Zr4Te3SeH4I4 (R3m)

Zr4Te3SeH4I4 was modelled from HfTeHI (R3m) by replacing 25% of the Te by Se in an ordered pattern, then replacing Hf by Zr.

Our DFT code relaxed the cell in r2SCAN+rVV10, with our DFT code's soft PAW datasets, plane waves to 500 eV, Gaussian smearing of 0.02 eV. That geometry also served for the hybrid HSE06 (our DFT code). A copy was also relaxed with rVV10 (our DFT code).

Computing times, on virtual CPUs of a shared AMD EPYC server
Method | k-points | One run
r2SCAN+rVV10 (our DFT code) | 5×5×5 | 2.5 min on 2 CPUs
r2SCAN+rVV10 (VASP) | 5×5×5 | not given
rVV10 (our DFT code) | 5×5×5 | 98 s on 1 CPU
SCAN+rVV10 (VASP) | 5×5×5 | not given
PBE0 (VASP) | 2×2×2 | not given
HSE06 (our DFT code) | 3×3×3 | 2.2 min on 2 CPUs
One run is the wall time to compute the 16-atom cell from scratch, at fixed geometry with those k-points, plus any analysis of its bands, orbitals and charges, which differs between methods. Semilocal runs correct the energies, forces and stresses of PBE0 (VASP) for a coarse k-mesh, and a single run's time leaves them out.

Spin-orbit coupling is left out of the properties listed below, though the crystal holds I and Te. The formation energy's elemental references include the I2 molecule.

The crystal is trigonal (R3m). Its primitive cell in extended XYZ format, in Å:
16
Lattice="0 0 -7.4956 6.4914 0 -3.7478 2.1638 -7.4283 3.7478" pbc="T T T"
H 7.582 -7.367 -1.889
H 4.311 -7.367 0
H 7.582 -7.367 -5.607
H 4.328 -7.404 -3.748
Se 4.328 -1.7 -3.748
Te 1.081 -1.95 -1.875
Te 4.329 -1.95 -7.496
Te 1.081 -1.95 -5.621
I 3.252 -5.36 -5.611
I 6.491 -5.339 -7.496
I 3.252 -5.36 -1.885
I 6.479 -5.36 -3.748
Zr 6.467 -0.023 -3.748
Zr 3.258 -0.023 -1.895
Zr 6.491 -0.007 -7.496
Zr 3.258 -0.023 -5.6

Method | Band gap (eV) | Formation energy (eV/atom) | Volume per atom (Å³) | Harmonic-mean electron mass (m_e)
r2SCAN+rVV10 | 1.50 | −1.112 | 22.59 | 0.718
HSE06 | 1.89 | n/a | n/a | n/a
rVV10 | 1.21 | −0.968 | 23.08 | 0.705

In r2SCAN+rVV10 the gap is indirect; the valence edge is mainly Te p and Zr d; the conduction edge is mainly Zr d. PBE0 typically makes a semiconductor's gap 0.5 eV too wide. The hybrid PBE0 in the program VASP disagrees on the band gap, giving 2.58 eV.

At 0 K, rVV10 finds no imaginary vibration at the zone centre.